Relaxed structures: AlBNSb

The amount of Zn in AlBNSb was varied, by putting it in place of one Al atom in cells of 28 and 16 atoms. In each cell the atoms and the lattice relaxed.

AlBNSb (R3m), relaxed in r2SCAN (VASP):
{"group": "R3m", "cell": {"a": 3.411, "c": 17.323}, "sites": [["Al", "3a", 0, 0, 0.5235], ["B", "3a", 0, 0, 0.9754], ["N", "3a", 0, 0, 0.8839], ["Sb", "3a", 0, 0, 0.3673]]}

Zn substituting for Al in AlBNSb (R3m), 14.3% Zn, relaxed in r2SCAN (VASP):
{"group": "R3", "cell": {"a": 9.031, "c": 17.377}, "sites": [["Al", "9b", 0.0442, 0.8073, 0.0484], ["Al", "9b", 0.1457, 0.4301, 0.3806], ["B", "3a", 0, 0, 0.8325], ["B", "9b", 0.0492, 0.8062, 0.4979], ["B", "9b", 0.1424, 0.429, 0.8315], ["N", "3a", 0, 0, 0.742], ["N", "9b", 0.0518, 0.7936, 0.4095], ["N", "9b", 0.14, 0.4285, 0.7411], ["Sb", "3a", 0, 0, 0.2239], ["Sb", "9b", 0.0501, 0.8116, 0.893], ["Sb", "9b", 0.1446, 0.4303, 0.2236], ["Zn", "3a", 0, 0, 0.375]]}

Zn substituting for Al in AlBNSb (R3m), 14.3% Zn, relaxed in PBEsol (VASP):
{"group": "R3", "cell": {"a": 8.991, "c": 17.394}, "sites": [["Al", "9b", 0.0487, 0.2369, 0.4289], ["Al", "9b", 0.141, 0.7115, 0.761], ["B", "3a", 0, 0, 0.3111], ["B", "9b", 0.0469, 0.2376, 0.9787], ["B", "9b", 0.14, 0.7159, 0.3122], ["N", "3a", 0, 0, 0.4006], ["N", "9b", 0.0451, 0.2382, 0.0682], ["N", "9b", 0.1289, 0.718, 0.3999], ["Sb", "3a", 0, 0, 0.9184], ["Sb", "9b", 0.0478, 0.2366, 0.5856], ["Sb", "9b", 0.1448, 0.7166, 0.9164], ["Zn", "3a", 0, 0, 0.7675]]}

Zn substituting for Al in AlBNSb (R3m), 25% Zn, relaxed in r2SCAN (VASP):
{"group": "R3m", "cell": {"a": 6.818, "c": 17.465}, "sites": [["Al", "9b", 0.0059, 0.503, 0.976], ["B", "3a", 0, 0, 0.5269], ["B", "9b", 0.1698, 0.3395, 0.8602], ["N", "3a", 0, 0, 0.6162], ["N", "9b", 0.1767, 0.3534, 0.9472], ["Sb", "3a", 0, 0, 0.1282], ["Sb", "9b", 0.1672, 0.3344, 0.4663], ["Zn", "3a", 0, 0, 0.9797]]}

Zn substituting for Al in AlBNSb (R3m), 25% Zn, relaxed in PBEsol (VASP):
{"group": "R3m", "cell": {"a": 6.789, "c": 17.457}, "sites": [["Al", "9b", 0.1691, 0.3383, 0.3574], ["B", "3a", 0, 0, 0.4728], ["B", "9b", 0.0058, 0.5029, 0.4729], ["N", "3a", 0, 0, 0.3839], ["N", "9b", 0.0177, 0.5088, 0.3861], ["Sb", "3a", 0, 0, 0.8719], ["Sb", "9b", 0.001, 0.5005, 0.8673], ["Zn", "3a", 0, 0, 0.0202]]}
